Monoclinic C6FI2N3O6 from first principles

This crystal was derived from C6HBr2N3O6 (C2) by replacing Br by I, then replacing H by F.

Our DFT code relaxed the cell in rVV10, with our DFT code's soft PAW datasets, plane waves to 420 eV, Gaussian smearing of 0.02 eV. That geometry also served for the hybrid HSE06+D3(BJ) (our DFT code) and the hybrid HISS+SOC (our DFT code).

Computing times, on virtual CPUs of a shared AMD EPYC server
Method | k-points | One run
rVV10 (our DFT code) | 3×3×3 | 67 s on 1 CPU
r2SCAN+D3(BJ) (GPAW) | 3×3×3 | not given
HSE06+D3(BJ) (our DFT code) | 3×3×3 | 1.7 min on 2 CPUs
HISS+SOC (our DFT code) | 2×2×2 | 4 min on 2 CPUs
One run is the wall time to compute the 18-atom cell from scratch, at fixed geometry with those k-points, plus any analysis of its bands, orbitals and charges, which differs between methods. Semilocal runs correct the energies, forces and stresses of HSE06+D3(BJ) (our DFT code) for a coarse k-mesh, and a single run's time leaves them out.

The HISS+SOC k-mesh misses a band edge, which was reached by a step of 0.10 eV along the rVV10 bands. The formation energy's elemental references include diamond-cubic C and the I2 molecule. HISS is a doubly range-separated hybrid on PBE, with exact exchange only at middle range. The HSE06+D3(BJ) k-mesh is coarse, which can put its gap about 0.05 eV off.

The crystal is monoclinic (C2). Its primitive cell in extended XYZ format, in Å:
18
Lattice="5.2562 -4.3522 -0.0075 5.2562 4.3522 -0.0075 -0.9941 0 6.2548" pbc="T T T"
F 4.759 0.217 3.12
C 4.759 -3.86 3.12
C 5.639 -3.213 2.243
C 3.879 -3.213 3.997
C 5.624 -1.803 2.256
C 3.894 -1.803 3.984
C 4.759 -1.113 3.12
N 6.484 -0.995 1.376
N 3.034 -0.995 4.863
N 4.759 3.345 3.12
O 6.71 -1.449 0.23
O 2.808 -1.449 6.009
O 6.941 0.07 1.803
O 2.577 0.07 4.437
O 4.081 2.788 2.25
O 5.437 2.788 3.989
I 1.735 0.006 1.077
I 7.783 0.006 5.163

At 0 K, rVV10 finds no imaginary vibration at the zone centre.

Property | Method and value
Band gap (eV) | rVV10 gives 1.64, HSE06+D3(BJ) gives 2.78, HISS+SOC gives 2.95
Formation energy (eV/atom) | rVV10 gives −0.146
Volume per atom (Å³) | rVV10 gives 15.89
Bulk modulus (GPa) | rVV10 gives 15

In rVV10 the gap is indirect; the valence edge is mainly I p; the conduction edge is mainly O p, C p and N p. The machine-learned potential SevenNet-0+D3(BJ) has no result, as it relaxes the crystal to another structure.